Orthorhombic Pt3Ag7 from first principles

Pt3Ag7 was derived from Pt3Pd7 (Amm2) by replacing Pd by Au, then replacing Au by Ag.

How was it computed?
The geometry is from PBEsol (VASP, 500 eV cutoff) under symmetry constraints. Values from the machine-learned potential MACE-MPA-0 follow a separate relaxation.

Computing times, on virtual CPUs of a shared Intel Xeon server
Method | k-points | One run
PBEsol (VASP) | 7×7×7 | 79 s on 4 CPUs
MACE-MPA-0 | n/a | under 1 s on 1 CPU
One run is the wall time to compute the 10-atom cell from scratch, at fixed geometry with those k-points, plus any analysis of its bands, orbitals and charges, which differs between methods.

The density of states is a broadened average over interpolated bands, and can be 20% or more from the value at the Fermi level itself.

Where are the atoms?
The crystal is orthorhombic (Amm2). Its primitive cell in fractional coordinates:
a, b, c = 4.027, 4.043, 10.052 Å; α, β, γ = 90°, 101.55°, 90°
Ag 0.9981 0 0.9961
Ag 0.7994 0 0.5988
Ag 0.6015 0 0.2029
Ag 0.3985 0 0.7969
Ag 0.7007 0.5 0.4014
Ag 0.4981 0.5 0.9961
Ag 0.1007 0.5 0.2015
Pt 0.2018 0 0.4036
Pt 0.8972 0.5 0.7945
Pt 0.2997 0.5 0.5994

What does the calculation predict?
Formation energy (eV/atom): PBEsol gives 0.027, MACE-MPA-0 gives 0.019
Volume per atom (Å³): PBEsol gives 16.03, MACE-MPA-0 gives 17.10
Bulk modulus (GPa): MACE-MPA-0 gives 113
Density of states at E_F (states/eV per atom): PBEsol gives 0.42

It has no band gap in PBEsol, and the states at the Fermi level are mainly Pt d and Ag d.

What is known of its stability?
At 0 K, MACE-MPA-0 finds no imaginary vibration in a supercell of 40 atoms. In PBEsol it is unstable against its elements.